Relaxed structures: Bi5SbSeTe8

One point defect at a time was put into Bi5SbSeTe8: Se-on-Te antisite (site 6 of 8); Te-on-Bi antisite (site 4 of 5). The perfect cell has 30 atoms. Its lattice was held, and the atoms relaxed.

Bi5SbSeTe8 (P1), relaxed in PBE+D3(BJ) (VASP):
30
Lattice="0 -8.6836 0 10.1199 -2.1709 0.0877 1.3557 2.1709 11.1864" pbc="T T T"
Te 10.083 -6.512 0.131
Te 10.083 -2.171 0.131
Te 3.91 -6.515 0.75
Te 3.91 -2.173 0.75
Sb 8.243 -8.683 1.501
Sb 8.243 -4.341 1.501
Bi 2.341 -8.685 2.223
Bi 2.341 -4.343 2.223
Te 6.714 -6.51 2.911
Te 6.714 -2.169 2.911
Te 10.546 -8.684 3.773
Te 10.546 -4.342 3.773
Te 4.34 -4.344 4.54
Te 4.34 -0.002 4.54
Bi 8.698 -6.513 5.27
Bi 8.698 -2.171 5.27
Bi 2.728 -6.513 5.967
Bi 2.728 -2.171 5.967
Te 7.136 -8.682 6.766
Te 7.136 -4.341 6.766
Te 10.942 -6.512 7.577
Te 10.942 -2.17 7.577
Te 4.763 -6.515 8.284
Te 4.763 -2.173 8.284
Bi 9.136 -4.341 9.12
Bi 9.136 0.001 9.12
Bi 3.171 -4.342 9.723
Bi 3.171 -0.001 9.723
Se 7.819 -6.51 10.556
Se 7.819 -2.168 10.556

A neutral Se-on-Te antisite (site 6 of 8) in Bi5SbSeTe8 (P1), 30-atom cell, relaxed in PBE+D3(BJ) (VASP):
30
Lattice="0 -8.6836 0 10.1199 -2.1709 0.0877 1.3557 2.1709 11.1864" pbc="T T T"
Te 10.087 -6.505 0.138
Te 10.099 -2.177 0.154
Te 3.912 -6.526 0.759
Te 3.92 -2.163 0.763
Sb 8.248 -8.682 1.505
Sb 8.215 -4.339 1.517
Bi 2.363 -4.343 2.22
Bi 2.351 -8.687 2.281
Te 6.7 -6.536 2.926
Te 6.703 -2.142 2.928
Te 10.548 -8.676 3.773
Te 10.541 -4.35 3.768
Te 4.356 -4.343 4.535
Se 4.138 -0.004 4.564
Bi 8.688 -6.515 5.274
Bi 8.703 -2.169 5.265
Bi 2.752 -6.555 5.935
Bi 2.743 -2.132 5.935
Te 7.125 -8.686 6.752
Te 7.147 -4.337 6.773
Te 10.989 -6.514 7.541
Te 10.958 -2.168 7.575
Te 4.767 -6.518 8.277
Te 4.761 -2.169 8.274
Bi 9.165 -4.345 9.116
Bi 9.143 0.004 9.105
Bi 3.173 -4.345 9.721
Bi 3.184 0.003 9.73
Se 7.834 -6.511 10.545
Se 7.826 -2.168 10.538

A neutral Te-on-Bi antisite (site 4 of 5) in Bi5SbSeTe8 (P1), 30-atom cell, relaxed in PBE+D3(BJ) (VASP):
30
Lattice="0 -8.6836 0 10.1199 -2.1709 0.0877 1.3557 2.1709 11.1864" pbc="T T T"
Te 0.009 -4.301 0.038
Te 0.009 -0.039 0.029
Te 3.909 -6.508 0.762
Te 4.023 -2.171 0.802
Sb 8.252 -8.699 1.463
Sb 8.211 -4.331 1.498
Bi 2.375 -4.311 2.219
Bi 2.38 -0.028 2.212
Te 6.626 -2.154 2.831
Te 6.731 -6.524 2.898
Te 10.534 -8.684 3.78
Te 10.542 -4.339 3.779
Te 4.35 -4.351 4.573
Te 4.345 0.005 4.563
Bi 8.701 -6.515 5.269
Bi 8.69 -2.169 5.293
Bi 2.706 -6.516 5.963
Bi 2.716 -2.169 5.954
Te 7.144 -8.676 6.774
Te 7.08 -4.345 6.84
Te 10.901 -2.175 7.512
Te 10.945 -6.507 7.577
Te 4.736 -6.572 8.338
Te 4.745 -2.125 8.328
Bi 9.139 -4.338 9.119
Bi 9.155 -0.001 9.106
Te 3.151 -0.007 9.657
Bi 3.142 -4.34 9.756
Se 7.832 -6.508 10.536
Se 7.82 -2.172 10.543
